Orthorhombic Sc5SbAs3S from first principles

This crystal was derived from Sc5As4S (Immm) by replacing 25% of the As by Sb in an ordered pattern.

The geometry is from r2SCAN (VASP, 450 eV cutoff) under symmetry constraints. Values from PBEsol (VASP) and the machine-learned potential MACE-MPA-0 follow a separate relaxation.

Computing times, on virtual CPUs of a shared Intel Xeon server
Method | k-points | One run
r2SCAN (VASP) | 8×8×8 | 3.2 min on 6 CPUs
PBEsol (VASP) | 8×8×8 | 4 min on 2 CPUs
MACE-MPA-0 | n/a | under 1 s on 1 CPU
One run is the wall time to compute the 10-atom cell from scratch, at fixed geometry with those k-points, plus any analysis of its bands, orbitals and charges, which differs between methods.

The formation energy's elemental references include the S8 molecule. The density of states is a broadened average over interpolated bands, and can be 20% or more from the value at the Fermi level itself.

The crystal is orthorhombic (Imm2). Its primitive cell in POSCAR format:
Sc5SbAs3S
1.0
-3.8902 0 0
0 5.5402 0
1.9451 -2.7701 -9.776
S Sc Sb As
1 5 1 3
Direct
0.0013 0.5013 0.0027
0.0086 0.0086 0.0173
0.7911 0.7911 0.5822
0.2013 0.2013 0.4026
0.5989 0.5989 0.1978
0.3991 0.3991 0.7981
0.401 0.901 0.8019
0.6024 0.1024 0.2049
0.1954 0.6954 0.3908
0.8009 0.3009 0.6017

At 0 K, MACE-MPA-0 finds no imaginary vibration in a supercell of 80 atoms. Its r2SCAN energy of mixing from Sc5As4S and Sc5Sb4S in the Immm structure is +23 meV/atom.

Formation energy (eV/atom): r2SCAN gives −1.601, PBEsol gives −1.424, MACE-MPA-0 gives −1.368
Volume per atom (Å³): r2SCAN gives 21.07, PBEsol gives 20.28, MACE-MPA-0 gives 21.13
Bulk modulus (GPa): MACE-MPA-0 gives 78
Density of states within 0.4 eV of E_F (states/eV per atom): r2SCAN gives 0.23, PBEsol gives 0.25

It has no band gap in r2SCAN, and the states at the Fermi level are mainly Sc d.